Relaxed structures from a DFT study of interstitial Ru in BP (F-43m)

They can include metastable forms and reference structures, such as a clean host or a free molecule. Learned potentials proposed many of the starting structures, and made any amorphous part.

A periodic cell (B64P64Ru, charge +1, net moment 1 μB), relaxed in r2SCAN:
129
Lattice="-9.0723 0 9.0723 0 9.0723 9.0723 -9.0723 9.0723 0" pbc="T T T"
B -4.515 4.532 0.021
B -6.824 6.83 0.033
B -4.535 2.268 2.273
B -0.008 2.258 2.261
B -6.8 4.539 2.272
B -2.273 4.527 2.272
B -9.07 6.81 2.268
B -4.534 6.803 2.273
B -6.807 9.076 2.272
P -3.403 3.397 3.409
P -5.667 5.67 3.407
P -7.935 7.938 3.406
P -10.21 10.203 3.403
B -4.515 0.016 4.523
B -6.802 2.269 4.539
B -9.067 4.538 4.539
B -4.536 4.534 4.539
B -0.054 4.485 4.509
B -11.305 6.829 4.517
B -6.801 6.804 4.538
B -2.273 6.802 4.54
B -9.068 9.076 4.534
B -4.536 9.075 4.541
B -11.346 11.329 4.538
B -6.819 11.328 4.522
P -5.667 3.401 5.674
P -7.934 5.671 5.673
P -3.404 5.667 5.673
P -10.188 7.95 5.675
P -5.669 7.938 5.672
P -12.46 10.207 5.682
P -7.942 10.203 5.673
P -10.225 12.448 5.676
B -6.817 0.015 6.824
B -9.068 2.268 6.804
B -11.319 4.533 6.825
B -6.802 4.535 6.805
B -2.271 4.531 6.804
B -9.066 6.803 6.807
B -4.536 6.805 6.804
B -0.035 6.825 6.818
B -11.321 9.075 6.817
B -6.799 9.075 6.804
B -2.271 9.077 6.807
B -13.606 11.337 6.807
B -9.078 11.329 6.808
B -4.515 11.332 6.826
B -13.491 6.904 6.924
B -6.851 13.539 6.893
P -7.932 3.397 7.938
P -5.668 5.669 7.935
P -7.933 7.939 7.937
P -3.403 7.94 7.937
P -10.199 10.205 7.948
P -5.668 10.206 7.944
P -12.475 12.473 7.941
P -10.218 14.74 7.945
P -10.191 5.672 7.952
P -12.394 7.957 8.019
P -14.733 10.208 7.953
P -7.964 12.445 7.968
B -11.337 2.269 9.074
B -9.068 4.529 9.068
B -4.539 4.535 9.071
B -11.299 6.799 9.114
B -6.801 6.803 9.069
B -2.269 6.806 9.07
B -13.597 9.075 9.091
B -9.063 9.07 9.078
B -4.533 9.077 9.069
B -0.005 9.072 9.072
B -15.875 11.329 9.068
B -11.339 11.34 9.074
B -6.798 11.337 9.081
B -9.078 13.614 9.081
P -10.206 3.403 10.206
P -12.461 5.671 10.221
P -7.944 5.665 10.192
P -14.738 7.949 10.224
P -10.189 7.941 10.223
P -5.669 7.949 10.192
P -17.011 10.203 10.204
P -12.467 10.206 10.213
P -7.933 10.212 10.204
P -3.403 10.211 10.206
P -14.738 12.449 10.188
P -10.203 12.472 10.207
P -5.667 12.473 10.214
P -12.466 14.741 10.195
P -7.944 14.742 10.219
P -10.209 17.009 10.206
B -6.831 4.485 11.289
B -9.079 6.793 11.334
B -4.521 6.826 11.306
B -11.336 9.071 11.349
B -6.795 9.087 11.327
B -2.269 9.074 11.336
B -13.606 11.329 11.335
B -9.068 11.341 11.345
B -11.329 13.614 11.332
P -14.748 14.721 12.317
P -7.969 7.99 12.442
P -12.444 12.445 12.446
P -10.222 5.665 12.468
P -12.475 7.939 12.479
P -14.741 10.202 12.472
P -10.208 10.212 12.478
P -5.67 10.209 12.476
P -17.022 12.459 12.464
P -7.935 12.475 12.476
P -10.192 14.742 12.467
P -12.468 17.01 12.471
B -7.044 6.668 13.361
B -9.086 9.086 13.618
B -11.331 11.337 13.615
B -13.519 13.535 13.565
P -10.221 7.949 14.743
P -12.47 10.206 14.745
P -7.937 10.208 14.743
P -14.74 12.394 14.743
P -10.198 12.474 14.745
P -17.168 14.718 14.738
P -12.37 14.76 14.729
Ru -14.823 14.866 14.661
P -14.593 17.146 14.892
P -10.205 10.209 17.008
P -12.467 12.48 17.017
P -17.016 17.01 17.015
P -14.755 14.76 17.114

A periodic cell (B27P27Ru, charge +2), relaxed in HSE06:
55
Lattice="-6.8043 0 6.8043 0 6.8043 6.8043 -6.8043 6.8043 0" pbc="T T T"
B -4.582 4.561 0.027
B -0.053 2.221 2.243
B -2.292 4.528 2.282
B -6.809 4.562 2.255
B -4.568 6.79 2.268
P -3.423 3.396 3.404
P -5.687 5.665 3.406
P -7.958 7.925 3.419
B -2.291 2.266 4.546
B -4.555 4.526 4.542
B -6.822 6.788 4.546
B -4.568 0.018 4.56
B -8.976 4.63 4.627
B -0.048 4.56 4.567
B -2.272 6.784 4.56
B -4.589 8.975 4.608
P -5.691 3.396 5.668
P -7.893 5.678 5.743
P -3.425 5.664 5.663
P -10.216 7.928 5.674
P -5.717 7.896 5.699
P -7.962 10.201 5.675
B -4.583 2.22 6.78
B -6.81 4.512 6.829
B -2.276 4.557 6.79
B -9.097 6.792 6.823
B -4.535 6.796 6.81
B -0.025 6.799 6.807
B -6.821 9.076 6.812
B -2.276 9.063 6.809
P -10.206 10.169 7.801
P -7.965 3.398 7.94
P -10.226 5.665 7.949
P -5.711 5.703 7.92
P -12.497 7.918 7.933
P -7.932 7.909 7.92
P -3.429 7.947 7.934
P -5.692 10.205 7.942
P -7.958 12.475 7.932
B -4.789 4.376 8.837
B -2.274 6.824 9.046
B -9.039 8.984 9.046
B -6.825 6.8 9.106
B -4.556 9.075 9.08
Ru -10.32 10.411 10.132
P -7.967 5.666 10.208
P -10.216 7.85 10.205
P -5.686 7.942 10.206
P -12.642 10.165 10.247
P -7.871 10.214 10.187
P -10.063 12.638 10.353
B -6.82 9.057 11.36
P -7.96 7.932 12.472
P -12.496 12.478 12.476
P -10.273 10.207 12.567

A periodic cell (B27P27Ru, charge +1, net moment 1 μB), relaxed in HSE06:
55
Lattice="-6.8043 0 6.8043 0 6.8043 6.8043 -6.8043 6.8043 0" pbc="T T T"
B -4.575 4.554 0.034
B -0.058 2.225 2.248
B -2.292 4.533 2.283
B -6.808 4.555 2.263
B -4.565 6.802 2.269
P -3.421 3.396 3.404
P -5.686 5.673 3.404
P -7.959 7.919 3.411
B -2.291 2.258 4.543
B -4.553 4.532 4.54
B -0.053 4.555 4.558
B -6.817 6.796 4.552
B -2.279 6.802 4.555
B -4.583 9.001 4.628
B -8.978 4.597 4.664
P -5.687 3.395 5.664
P -7.893 5.675 5.734
P -3.423 5.673 5.661
P -10.221 7.92 5.667
P -5.705 7.911 5.695
P -7.964 10.201 5.668
B -4.574 2.219 6.766
B -6.809 4.515 6.827
B -2.281 4.551 6.782
B -9.086 6.796 6.819
B -4.542 6.799 6.812
B -0.024 6.794 6.808
B -6.821 9.078 6.812
B -2.283 9.062 6.827
P -10.225 10.175 7.788
P -7.965 3.398 7.942
P -10.224 5.674 7.948
P -5.713 5.702 7.919
P -12.498 7.926 7.929
P -7.939 7.921 7.923
P -3.424 7.934 7.944
P -5.69 10.204 7.946
P -7.963 12.466 7.935
B -4.8 4.357 8.812
B -9.029 9.016 9.048
B -6.827 6.805 9.092
B -2.281 6.804 9.065
B -4.555 9.069 9.084
Ru -10.342 10.391 10.12
P -7.968 5.677 10.208
P -10.219 7.876 10.203
P -5.684 7.932 10.21
P -12.647 10.174 10.227
P -7.873 10.213 10.196
P -10.067 12.595 10.364
B -4.559 6.806 11.359
B -6.813 9.058 11.358
P -7.96 7.94 12.478
P -12.494 12.467 12.473
P -10.245 10.218 12.576

A periodic cell (B27P27Ru, net moment 2 μB), relaxed in HSE06:
55
Lattice="-6.8043 0 6.8043 0 6.8043 6.8043 -6.8043 6.8043 0" pbc="T T T"
B -2.256 2.255 0.02
B -4.548 4.545 0.021
B -6.804 6.804 0.006
B -2.254 0.014 2.261
B -4.536 2.267 2.276
B -0.013 2.254 2.262
B -6.792 4.546 2.262
B -2.269 4.535 2.276
B -4.549 6.785 2.263
P -3.401 3.4 3.4
P -5.673 5.669 3.4
P -7.936 7.936 3.4
B -4.535 4.534 4.541
B -6.805 6.803 4.542
B -9.073 9.071 4.542
B -4.549 0.017 4.555
B -6.787 2.255 4.555
B -0.016 4.545 4.554
B -9.002 4.612 4.632
B -2.257 6.783 4.555
B -4.605 8.996 4.637
P -5.67 3.402 5.67
P -7.914 5.691 5.69
P -3.403 5.667 5.671
P -10.207 7.936 5.67
P -5.694 7.913 5.689
P -7.937 10.205 5.67
B -4.548 2.255 6.793
B -6.805 4.535 6.811
B -2.257 4.544 6.794
B -9.071 6.802 6.811
B -4.536 6.804 6.81
B -6.803 9.07 6.81
P -10.207 10.203 7.837
P -7.938 3.4 7.936
P -10.207 5.669 7.935
P -5.69 5.689 7.912
P -12.472 7.937 7.936
P -7.916 7.916 7.913
P -3.401 7.936 7.936
P -5.672 10.205 7.936
P -7.939 12.472 7.934
B -4.615 4.621 9.011
B -8.994 8.985 9.01
B -6.804 6.802 9.077
P -7.937 5.669 10.207
P -10.203 7.834 10.201
P -5.672 7.936 10.206
P -12.573 10.208 10.201
Ru -10.207 10.205 10.194
P -7.84 10.201 10.203
P -10.208 12.576 10.202
P -7.94 7.937 12.469
P -12.473 12.472 12.471
P -10.207 10.204 12.574

A periodic cell (B27P27Ru, charge -1, net moment 1 μB), relaxed in HSE06:
55
Lattice="-6.8043 0 6.8043 0 6.8043 6.8043 -6.8043 6.8043 0" pbc="T T T"
B -2.267 2.266 0.016
B -4.537 4.536 0.016
B -6.804 6.802 0.007
B -2.265 0.01 2.267
B -4.538 2.265 2.273
B -0.01 2.261 2.266
B -6.794 4.54 2.265
B -2.266 4.535 2.273
B -4.54 6.791 2.266
P -3.402 3.401 3.399
P -5.674 5.674 3.4
P -7.934 7.931 3.4
B -4.541 0.012 4.549
B -4.537 4.535 4.541
B -6.804 6.802 4.549
B -2.262 6.789 4.549
B -9.071 9.07 4.54
B -6.793 2.259 4.551
B -0.012 4.541 4.551
B -9.005 4.61 4.663
B -4.604 8.996 4.666
P -5.671 3.4 5.672
P -7.92 5.686 5.682
P -3.402 5.668 5.669
P -10.206 7.937 5.67
P -5.688 7.918 5.682
P -7.938 10.204 5.672
B -4.538 2.264 6.795
B -6.804 4.544 6.806
B -2.265 4.537 6.795
B -9.066 6.802 6.807
B -4.543 6.802 6.807
B -6.804 9.06 6.807
P -7.935 3.403 7.928
P -10.204 5.67 7.931
P -5.687 5.686 7.914
P -12.469 7.941 7.937
P -7.921 7.919 7.913
P -3.404 7.934 7.93
P -10.206 10.205 7.862
P -5.673 10.202 7.929
P -7.944 12.469 7.937
B -4.615 4.631 9.014
B -8.993 8.974 9.012
B -6.804 6.803 9.063
P -7.935 5.672 10.205
P -10.199 7.855 10.2
P -5.673 7.933 10.206
P -12.558 10.209 10.206
Ru -10.207 10.202 10.198
P -7.855 10.202 10.206
P -10.214 12.553 10.2
P -7.945 7.941 12.471
P -10.207 10.205 12.546
P -12.468 12.468 12.47

A periodic cell (B27P27Ru, charge -2), relaxed in HSE06:
55
Lattice="-6.8043 0 6.8043 0 6.8043 6.8043 -6.8043 6.8043 0" pbc="T T T"
B -2.269 2.269 0.011
B -4.531 4.527 0.007
B -6.803 6.801 0.008
B -2.27 0.007 2.276
B -4.537 2.264 2.273
B -0.006 2.271 2.276
B -6.799 4.529 2.276
B -2.266 4.535 2.273
B -4.533 6.793 2.276
P -3.402 3.4 3.401
P -5.677 5.673 3.404
P -7.932 7.931 3.404
B -4.536 0.007 4.542
B -6.795 2.266 4.543
B -4.537 4.536 4.545
B -2.265 6.79 4.544
B -9.071 9.069 4.545
B -6.809 11.336 4.542
B -6.805 6.803 4.554
B -8.989 4.611 4.665
B -4.593 8.971 4.664
P -5.674 3.403 5.673
P -7.927 5.682 5.675
P -3.403 5.671 5.673
P -10.207 7.933 5.672
P -5.683 7.926 5.674
P -7.934 10.204 5.672
B -4.536 2.268 6.801
B -2.269 4.532 6.801
B -6.808 4.553 6.807
B -9.056 6.801 6.808
B -4.555 6.807 6.805
B -6.803 9.055 6.809
P -7.933 3.404 7.927
P -10.204 5.67 7.927
P -5.688 5.688 7.909
P -12.467 7.943 7.944
P -7.926 7.924 7.916
P -3.404 7.932 7.927
P -10.209 10.207 7.88
P -5.675 10.201 7.928
P -7.945 12.465 7.943
B -4.636 4.647 9.01
B -8.982 8.965 9.028
B -6.806 6.804 9.057
P -7.934 5.67 10.207
P -10.196 7.875 10.202
P -5.673 7.934 10.207
P -12.53 10.22 10.19
Ru -10.222 10.222 10.199
P -7.884 10.193 10.2
P -10.22 12.535 10.193
P -7.944 7.943 12.466
P -10.201 10.2 12.527
P -12.466 12.463 12.465

A periodic cell (B27P27Ru, charge +4), relaxed in HSE06:
55
Lattice="-6.8043 0 6.8043 0 6.8043 6.8043 -6.8043 6.8043 0" pbc="T T T"
B -0.018 0.021 0.016
B -2.268 2.272 0.018
B -4.574 4.575 0.019
B -2.26 0.042 2.25
B -4.551 2.294 2.291
B -0.039 2.259 2.251
B -6.8 4.59 2.25
B -2.29 4.553 2.291
B -4.58 6.806 2.251
P -3.421 3.424 3.435
P -5.686 5.688 3.444
P -7.959 7.963 3.443
B -6.823 6.824 4.541
B -4.576 0.043 4.585
B -6.804 2.268 4.585
B -2.293 2.296 4.561
B -4.549 4.551 4.562
B -0.038 4.578 4.585
B -8.963 4.689 4.58
B -2.264 6.806 4.584
B -4.684 8.961 4.586
P -5.685 3.427 5.699
P -3.425 5.688 5.699
P -10.221 7.964 5.7
P -7.961 10.223 5.7
P -7.91 5.729 5.794
P -5.738 7.915 5.797
B -4.583 2.26 6.807
B -6.806 4.537 6.845
B -2.258 4.587 6.807
B -9.11 6.839 6.842
B -4.536 6.809 6.844
B -6.84 9.112 6.845
P -10.222 10.225 7.81
P -7.965 3.428 7.971
P -10.22 5.68 7.971
P -5.71 5.715 7.972
P -12.502 7.949 7.95
P -7.935 7.932 7.97
P -3.426 7.97 7.971
P -5.681 10.222 7.971
P -7.948 12.507 7.95
B -4.591 4.576 8.983
B -9.043 9.076 8.992
B -6.822 6.824 9.133
P -7.964 5.683 10.24
P -5.682 7.967 10.239
Ru -10.231 10.229 10.217
P -10.299 7.819 10.295
P -12.633 10.159 10.288
P -7.82 10.286 10.277
P -10.148 12.641 10.296
P -7.951 7.953 12.5
P -12.498 12.502 12.498
P -10.23 10.224 12.615

A periodic cell (B27P27Ru, charge +3, net moment 1 μB), relaxed in HSE06:
55
Lattice="-6.8043 0 6.8043 0 6.8043 6.8043 -6.8043 6.8043 0" pbc="T T T"
B -0.057 2.215 2.234
B -6.807 4.563 2.244
B -4.575 6.785 2.249
B -2.292 4.528 2.276
P -3.424 3.397 3.405
P -5.686 5.666 3.412
P -7.965 7.929 3.419
B -2.296 2.268 4.542
B -4.553 4.527 4.539
B -6.82 6.797 4.532
B -4.572 0.013 4.558
B -8.966 4.646 4.606
B -0.048 4.56 4.563
B -2.267 6.784 4.559
B -4.62 8.964 4.578
P -5.69 3.4 5.668
P -3.427 5.667 5.664
P -10.221 7.933 5.673
P -5.723 7.908 5.726
P -7.965 10.202 5.672
P -7.89 5.703 5.76
B -4.589 2.224 6.779
B -6.812 4.51 6.824
B -2.275 4.56 6.786
B -9.104 6.805 6.821
B -4.536 6.795 6.81
B -0.023 6.795 6.804
B -2.273 9.05 6.807
B -6.833 9.086 6.814
B -4.58 11.361 6.819
P -10.215 10.179 7.79
P -7.968 3.399 7.943
P -10.223 5.662 7.948
P -5.71 5.702 7.928
P -12.501 7.917 7.929
P -7.933 7.913 7.931
P -3.43 7.943 7.943
P -5.688 10.201 7.945
P -7.957 12.474 7.929
B -4.75 4.403 8.877
B -2.274 6.812 9.042
B -9.05 9.009 9.014
B -6.824 6.801 9.107
B -4.555 9.074 9.078
P -7.967 5.664 10.208
P -10.24 7.829 10.224
P -5.684 7.941 10.209
P -12.653 10.166 10.233
P -7.851 10.236 10.217
Ru -10.284 10.32 10.172
P -10.082 12.626 10.338
B -6.815 9.05 11.362
P -7.954 7.927 12.475
P -12.498 12.476 12.475
P -10.237 10.217 12.585

A periodic cell (B27P27Ru, charge +2), relaxed in DD-RSH-CAM:
55
Lattice="-6.8043 0 6.8043 0 6.8043 6.8043 -6.8043 6.8043 0" pbc="T T T"
B -4.582 4.561 0.028
B -0.052 2.222 2.243
B -2.292 4.528 2.283
B -6.81 4.561 2.256
B -4.567 6.79 2.269
P -3.423 3.396 3.404
P -5.687 5.665 3.406
P -7.959 7.925 3.418
B -2.292 2.266 4.546
B -4.555 4.526 4.542
B -6.823 6.787 4.546
B -4.568 0.017 4.559
B -8.977 4.628 4.627
B -0.047 4.56 4.567
B -2.272 6.784 4.561
B -4.587 8.974 4.608
P -5.69 3.396 5.669
P -7.894 5.677 5.743
P -3.426 5.664 5.663
P -10.217 7.928 5.673
P -5.718 7.897 5.697
P -7.962 10.2 5.674
B -4.583 2.22 6.78
B -6.81 4.513 6.83
B -2.277 4.557 6.791
B -9.098 6.792 6.823
B -4.535 6.797 6.809
B -0.024 6.799 6.808
B -6.821 9.076 6.812
B -2.274 9.063 6.809
P -10.206 10.169 7.802
P -7.964 3.399 7.941
P -10.226 5.665 7.949
P -5.711 5.705 7.92
P -12.496 7.918 7.933
P -7.933 7.909 7.919
P -3.429 7.948 7.933
P -5.693 10.204 7.942
P -7.958 12.474 7.932
B -4.788 4.38 8.838
B -2.276 6.824 9.045
B -9.039 8.983 9.046
B -6.826 6.801 9.106
B -4.556 9.076 9.081
Ru -10.321 10.411 10.132
P -7.966 5.666 10.207
P -10.215 7.851 10.206
P -5.686 7.942 10.206
P -12.64 10.165 10.247
P -7.872 10.213 10.187
P -10.066 12.635 10.349
B -6.819 9.056 11.361
P -7.959 7.932 12.472
P -12.496 12.478 12.476
P -10.273 10.206 12.566

A periodic cell (B27P27Ru, charge +1, net moment 1 μB), relaxed in DD-RSH-CAM:
55
Lattice="-6.8043 0 6.8043 0 6.8043 6.8043 -6.8043 6.8043 0" pbc="T T T"
B -2.282 2.257 0.024
B -4.575 4.554 0.035
B -0.058 2.225 2.248
B -2.291 4.534 2.283
B -6.808 4.555 2.264
B -4.564 6.803 2.27
P -3.421 3.396 3.404
P -5.686 5.673 3.403
P -7.96 7.918 3.411
B -2.291 2.258 4.542
B -4.553 4.532 4.54
B -0.053 4.556 4.558
B -6.818 6.796 4.552
B -2.279 6.803 4.555
B -4.581 9.002 4.629
B -8.979 4.594 4.664
P -5.687 3.395 5.664
P -7.894 5.674 5.734
P -3.423 5.673 5.66
P -10.221 7.919 5.666
P -5.705 7.912 5.695
P -7.965 10.201 5.668
B -4.574 2.219 6.764
B -6.809 4.516 6.828
B -2.282 4.551 6.781
B -9.086 6.796 6.819
B -4.542 6.799 6.811
B -0.023 6.794 6.808
B -6.822 9.079 6.812
P -10.224 10.174 7.787
P -7.964 3.399 7.942
P -10.224 5.674 7.948
P -5.712 5.702 7.92
P -12.497 7.926 7.929
P -7.94 7.923 7.923
P -3.425 7.934 7.944
P -5.691 10.204 7.946
P -7.962 12.466 7.934
B -4.797 4.358 8.813
B -9.031 9.018 9.048
B -6.827 6.806 9.092
B -2.282 6.803 9.064
B -4.555 9.069 9.085
Ru -10.342 10.393 10.121
P -7.968 5.678 10.208
P -10.219 7.879 10.204
P -5.684 7.932 10.21
P -12.646 10.174 10.228
P -7.872 10.212 10.196
P -10.069 12.593 10.361
B -4.56 6.803 11.358
B -6.813 9.057 11.359
P -7.96 7.94 12.478
P -12.494 12.466 12.473
P -10.244 10.218 12.579

A periodic cell (B27P27Ru, net moment 2 μB), relaxed in DD-RSH-CAM:
55
Lattice="-6.8043 0 6.8043 0 6.8043 6.8043 -6.8043 6.8043 0" pbc="T T T"
B -2.255 2.254 0.021
B -4.549 4.546 0.021
B -6.804 6.804 0.006
B -2.254 0.015 2.261
B -4.536 2.267 2.276
B -0.013 2.254 2.261
B -6.792 4.546 2.262
B -2.269 4.535 2.276
B -4.55 6.785 2.262
P -3.401 3.4 3.4
P -5.674 5.669 3.4
P -7.936 7.936 3.4
B -4.535 4.534 4.541
B -6.805 6.803 4.543
B -9.073 9.071 4.543
B -4.549 0.017 4.555
B -6.787 2.255 4.556
B -0.016 4.546 4.555
B -9.004 4.61 4.63
B -2.257 6.782 4.555
B -4.603 8.998 4.635
P -5.67 3.402 5.67
P -7.915 5.69 5.688
P -3.403 5.667 5.671
P -10.207 7.936 5.67
P -5.693 7.915 5.688
P -7.937 10.205 5.67
B -4.548 2.255 6.792
B -6.805 4.535 6.812
B -2.256 4.545 6.794
B -9.07 6.802 6.811
B -4.537 6.804 6.811
B -6.803 9.07 6.811
P -10.207 10.203 7.835
P -7.938 3.4 7.936
P -10.207 5.669 7.934
P -5.689 5.688 7.913
P -12.472 7.937 7.935
P -7.918 7.917 7.914
P -3.401 7.936 7.936
P -5.672 10.205 7.936
P -7.939 12.472 7.934
B -4.613 4.619 9.013
B -8.996 8.986 9.012
B -6.804 6.802 9.077
P -7.937 5.669 10.207
P -10.203 7.831 10.2
P -5.672 7.936 10.206
P -12.575 10.208 10.201
Ru -10.207 10.205 10.194
P -7.838 10.201 10.202
P -10.208 12.579 10.202
P -7.94 7.937 12.469
P -12.473 12.472 12.471
P -10.207 10.204 12.577

A periodic cell (B27P27Ru, charge -1, net moment 1 μB), relaxed in DD-RSH-CAM:
55
Lattice="-6.8043 0 6.8043 0 6.8043 6.8043 -6.8043 6.8043 0" pbc="T T T"
B -2.267 2.266 0.015
B -4.537 4.535 0.016
B -6.804 6.802 0.007
B -2.265 0.01 2.266
B -4.538 2.265 2.273
B -0.011 2.261 2.266
B -6.793 4.54 2.265
B -2.266 4.535 2.273
B -4.54 6.791 2.266
P -3.402 3.401 3.399
P -5.674 5.674 3.399
P -7.934 7.931 3.4
B -4.542 0.012 4.55
B -4.537 4.535 4.541
B -6.804 6.802 4.549
B -2.262 6.789 4.55
B -9.072 9.07 4.54
B -6.792 2.259 4.552
B -0.013 4.542 4.552
B -9.006 4.609 4.663
B -4.603 8.997 4.665
P -5.67 3.4 5.672
P -7.921 5.686 5.681
P -3.402 5.668 5.669
P -10.206 7.938 5.67
P -5.688 7.919 5.681
P -7.938 10.203 5.672
B -4.538 2.264 6.796
B -6.804 4.545 6.806
B -2.266 4.537 6.795
B -9.065 6.802 6.807
B -4.543 6.802 6.807
B -6.804 9.06 6.807
P -7.935 3.403 7.927
P -10.204 5.67 7.929
P -5.685 5.684 7.914
P -12.469 7.941 7.936
P -7.923 7.921 7.914
P -3.405 7.934 7.929
P -10.206 10.205 7.863
P -5.673 10.202 7.927
P -7.944 12.468 7.936
B -4.613 4.629 9.017
B -8.995 8.976 9.016
B -6.804 6.803 9.062
P -7.935 5.672 10.205
P -10.199 7.854 10.2
P -5.673 7.933 10.205
P -12.559 10.209 10.206
Ru -10.207 10.203 10.2
P -7.854 10.202 10.206
P -10.214 12.555 10.2
P -7.944 7.942 12.471
P -10.207 10.205 12.546
P -12.468 12.468 12.47

A periodic cell (B27P27Ru, charge -2), relaxed in DD-RSH-CAM:
55
Lattice="-6.8043 0 6.8043 0 6.8043 6.8043 -6.8043 6.8043 0" pbc="T T T"
B -2.269 2.269 0.011
B -4.531 4.526 0.007
B -6.803 6.801 0.009
B -2.27 0.007 2.276
B -4.537 2.264 2.273
B -0.005 2.271 2.276
B -6.799 4.529 2.276
B -2.266 4.535 2.273
B -4.533 6.792 2.276
P -3.402 3.4 3.401
P -5.678 5.673 3.404
P -7.931 7.931 3.404
B -4.536 0.007 4.543
B -6.795 2.266 4.544
B -4.537 4.536 4.545
B -2.265 6.79 4.544
B -9.071 9.069 4.545
B -6.809 11.335 4.543
B -6.805 6.803 4.554
B -8.991 4.61 4.663
B -4.592 8.972 4.662
P -5.674 3.403 5.673
P -7.928 5.681 5.673
P -3.403 5.671 5.673
P -10.206 7.933 5.672
P -5.682 7.927 5.672
P -7.934 10.203 5.672
B -4.535 2.268 6.801
B -2.269 4.532 6.802
B -6.808 4.554 6.807
B -9.055 6.801 6.808
B -4.556 6.807 6.805
B -6.803 9.054 6.81
P -7.932 3.404 7.926
P -10.203 5.671 7.926
P -5.687 5.686 7.91
P -12.467 7.943 7.943
P -7.927 7.926 7.917
P -3.405 7.932 7.926
P -10.209 10.207 7.88
P -5.675 10.201 7.927
P -7.945 12.466 7.942
B -4.634 4.645 9.012
B -8.984 8.967 9.031
B -6.805 6.804 9.056
P -7.934 5.67 10.207
P -10.196 7.874 10.201
P -5.673 7.934 10.206
P -12.53 10.221 10.19
Ru -10.222 10.222 10.201
P -7.884 10.192 10.199
P -10.22 12.536 10.193
P -7.944 7.943 12.465
P -10.202 10.2 12.528
P -12.466 12.464 12.465

A periodic cell (B27P27Ru, charge +4), relaxed in DD-RSH-CAM:
55
Lattice="-6.8043 0 6.8043 0 6.8043 6.8043 -6.8043 6.8043 0" pbc="T T T"
B -0.018 0.021 0.017
B -2.268 2.272 0.018
B -4.574 4.575 0.019
B -2.261 0.041 2.251
B -4.552 2.294 2.291
B -0.038 2.26 2.251
B -6.801 4.588 2.251
B -2.29 4.553 2.29
B -4.579 6.807 2.251
P -3.421 3.424 3.436
P -5.686 5.688 3.444
P -7.959 7.963 3.443
B -6.823 6.824 4.54
B -4.576 0.043 4.585
B -6.805 2.268 4.585
B -2.293 2.296 4.561
B -4.549 4.551 4.562
B -0.037 4.577 4.585
B -8.965 4.688 4.581
B -2.265 6.806 4.585
B -4.682 8.963 4.587
P -5.685 3.427 5.7
P -3.425 5.687 5.7
P -10.221 7.964 5.701
P -7.961 10.223 5.701
P -7.911 5.728 5.792
P -5.737 7.916 5.794
B -4.582 2.261 6.808
B -6.806 4.537 6.844
B -2.259 4.586 6.808
B -9.109 6.839 6.841
B -4.536 6.81 6.843
B -6.839 9.112 6.844
P -10.222 10.225 7.815
P -7.964 3.428 7.971
P -10.22 5.681 7.971
P -5.71 5.715 7.971
P -12.502 7.949 7.951
P -7.935 7.931 7.97
P -3.426 7.97 7.971
P -5.682 10.222 7.971
P -7.948 12.506 7.951
B -4.592 4.578 8.983
B -9.041 9.074 8.992
B -6.822 6.824 9.133
P -7.964 5.683 10.241
P -5.682 7.967 10.241
Ru -10.231 10.23 10.212
P -10.296 7.822 10.293
P -12.629 10.162 10.286
P -7.824 10.283 10.276
P -10.152 12.637 10.295
P -7.952 7.953 12.501
P -12.498 12.502 12.5
P -10.23 10.224 12.613

A periodic cell (B27P27Ru, charge +3, net moment 1 μB), relaxed in DD-RSH-CAM:
55
Lattice="-6.8043 0 6.8043 0 6.8043 6.8043 -6.8043 6.8043 0" pbc="T T T"
B -0.056 2.216 2.234
B -6.808 4.563 2.244
B -4.574 6.785 2.25
B -2.292 4.529 2.276
P -3.424 3.397 3.405
P -5.686 5.666 3.412
P -7.965 7.928 3.419
B -2.296 2.268 4.542
B -4.553 4.527 4.539
B -6.822 6.796 4.531
B -8.968 4.645 4.605
B -0.047 4.56 4.563
B -2.267 6.784 4.56
B -4.619 8.963 4.579
P -5.69 3.4 5.669
P -3.427 5.666 5.664
P -10.221 7.933 5.674
P -5.723 7.908 5.724
P -7.965 10.202 5.672
P -7.891 5.7 5.759
B -4.588 2.224 6.781
B -6.811 4.51 6.825
B -2.275 4.56 6.787
B -9.104 6.804 6.82
B -4.536 6.795 6.809
B -0.022 6.796 6.805
B -6.833 9.086 6.813
B -2.273 9.05 6.807
B -4.58 11.361 6.818
P -10.214 10.18 7.794
P -7.967 3.4 7.944
P -10.223 5.662 7.948
P -5.709 5.703 7.929
P -12.5 7.918 7.93
P -7.934 7.913 7.931
P -3.43 7.944 7.942
P -5.689 10.201 7.945
P -7.957 12.474 7.929
B -4.748 4.407 8.879
B -2.276 6.812 9.041
B -9.049 9.007 9.015
B -6.825 6.801 9.107
B -4.556 9.074 9.077
P -7.967 5.664 10.209
P -10.238 7.83 10.224
P -5.684 7.941 10.21
P -12.649 10.167 10.233
P -7.854 10.235 10.216
Ru -10.285 10.319 10.17
P -10.085 12.624 10.335
B -4.572 6.817 11.362
B -6.816 9.051 11.362
P -7.954 7.927 12.476
P -12.498 12.476 12.475
P -10.239 10.216 12.583
